Sn4S5Se3 (Cm)

The starting structure is that of SnS2 (P-3m1), with 3/8 of the S replaced by Se in one ordered arrangement.

Method
PBE+D3(BJ): plane-wave DFT (VASP), gave the structure
PET-OMAD-S+D3(BJ): machine-learned potential, relaxed for itself

Computing times, on virtual CPUs of a shared server
Method | k-points | One run
PBE+D3(BJ) (VASP) | 7×5×7 | 2.7 min on 6 CPUs
PET-OMAD-S+D3(BJ) | n/a | under 1 s on 1 CPU
One run is the wall time to compute the 12-atom cell from scratch, at fixed geometry with those k-points, plus any analysis of its bands, orbitals and charges, which differs between methods.

The formation energy's elemental references include the S8 molecule.

Structure
data_Sn4S5Se3
_symmetry_space_group_name_H-M 'Cm'
_symmetry_Int_Tables_number 8
_cell_length_a 24.408
_cell_length_b 3.734
_cell_length_c 6.461
_cell_angle_alpha 90
_cell_angle_beta 105.32
_cell_angle_gamma 90
loop_
_atom_site_label
_atom_site_fract_x
_atom_site_fract_y
_atom_site_fract_z
S1 0.4417 0 0.7738
S2 0.1829 0 0.5153
S3 0.5654 0 0.2317
S4 0.6833 0 0.0182
S5 0.0658 0 0.7326
Se1 0.9347 0 0.2686
Se2 0.314 0 0.9788
Se3 0.8144 0 0.4831
Sn1 0.0034 0 0.0015
Sn2 0.5039 0 0.5055
Sn3 0.2458 0 0.2462
Sn4 0.7447 0 0.7448

Properties
Band gap (eV): PBE+D3(BJ) gives 0.84
Formation energy (eV/atom): PBE+D3(BJ) gives −0.458, PET-OMAD-S+D3(BJ) gives −0.500
Volume per atom (Å³): PBE+D3(BJ) gives 23.66, PET-OMAD-S+D3(BJ) gives 21.99
Bulk modulus (GPa): PET-OMAD-S+D3(BJ) gives 43

In PBE+D3(BJ) the gap is nearly direct; the valence edge is mainly Se p; the conduction edge is mainly Sn s and S p.

Experiment
The measured band gap is 1.81 eV (Yu et al., 2015; the middle of 3 reports; on samples of about this composition whose sites are disordered), while PBE+D3(BJ) gives 0.84 eV.

Stability
At 0 K, PET-OMAD-S+D3(BJ) finds no imaginary vibration in a supercell of 48 atoms.